Crystal record: Zr2SnMoS8 (P2/m)

Zr2SnMoS8 was built from ZrMoTe4 (P21/m; itself made from MoTe2 by substitution) by replacing 50% of the Mo by Sn in an ordered pattern, then replacing Te by S.

Method
Our DFT code relaxed the cell in rVV10, with our DFT code's soft PAW datasets, plane waves to 420 eV, Gaussian smearing of 0.1 eV.

Computing times, on virtual CPUs of a shared Intel Xeon (Granite Rapids) server
Method | k-points | One run
rVV10 (our DFT code) | 5×10×3 | 1.9 min on 1 CPU
SCAN (VASP) | 5×10×3 | not given
HSE06 (our DFT code) | 3×6×2 | 6.4 min on 2 CPUs
One run is the wall time to compute the 12-atom cell from scratch, at fixed geometry with those k-points, plus any analysis of its bands, orbitals and charges, which differs between methods.

A machine-learned potential finds that this structure, once disturbed, distorts and gains at least 23 meV per atom. The density of states is a broadened average over interpolated bands, and can be 20% or more from the value at the Fermi level itself. The formation energy's elemental references include the S8 molecule. The geometry comes from the rVV10 functional, which tends to make lattice constants too large, by up to about 3%.

Structure
The crystal is monoclinic (P2/m). Its primitive cell in POSCAR format:
Zr2SnMoS8
1.0
6.4865 0 -0.2907
0 3.6213 0
-1.6846 0 11.6835
Zr Sn Mo S
2 1 1 8
Direct
0.25 0.25 0
0.75 0.75 0
0.25 0.75 0.5
0.75 0.25 0.5
0.5544 0.75 0.3787
0.4959 0.25 0.6232
0.6235 0.25 0.126
0.3757 0.75 0.8731
0.1243 0.75 0.1269
0.8765 0.25 0.874
0.0041 0.25 0.3768
0.9456 0.75 0.6213

Properties
Formation energy (eV/atom): rVV10 gives −1.107
Volume per atom (Å³): rVV10 gives 22.72
Density of states within 0.4 eV of E_F (states/eV per atom): rVV10 gives 0.29

It has no band gap in rVV10, and the states at the Fermi level are mainly Mo d and S p.